Relaxed structures: HfB2

In HfB2, a fraction x of the Hf atoms was replaced by Nb. Every composition used one cell of 6 atoms with 2 of these sites, and the atoms and the lattice relaxed.

HfB2 (Cmmm), relaxed in PBEsol (GPAW):
{"group": "Cmmm", "cell": {"a": 3.129, "b": 5.422, "c": 3.456}, "sites": [["B", "4j", 0, 0.3333, 0.5], ["Hf", "2a", 0, 0, 0]]}

HfB2 (Cmmm), relaxed in RPBE (VASP):
{"group": "Cmmm", "cell": {"a": 3.159, "b": 5.473, "c": 3.507}, "sites": [["B", "4j", 0, 0.3333, 0.5], ["Hf", "2a", 0, 0, 0]]}

HfNbB4 (Immm), relaxed in PBEsol (GPAW):
{"group": "Immm", "cell": {"a": 3.113, "b": 5.382, "c": 6.732}, "sites": [["B", "8l", 0, 0.3337, 0.2505], ["Hf", "2c", 0, 0, 0.5], ["Nb", "2a", 0, 0, 0]]}

HfNbB4 (Immm), relaxed in RPBE (VASP):
{"group": "Immm", "cell": {"a": 3.147, "b": 5.438, "c": 6.86}, "sites": [["B", "8l", 0, 0.3338, 0.2499], ["Hf", "2c", 0, 0, 0.5], ["Nb", "2a", 0, 0, 0]]}

NbB2 (Cmmm), relaxed in RPBE (VASP):
{"group": "Cmmm", "cell": {"a": 3.133, "b": 5.424, "c": 3.355}, "sites": [["B", "4j", 0, 0.3334, 0.5], ["Nb", "2a", 0, 0, 0]]}
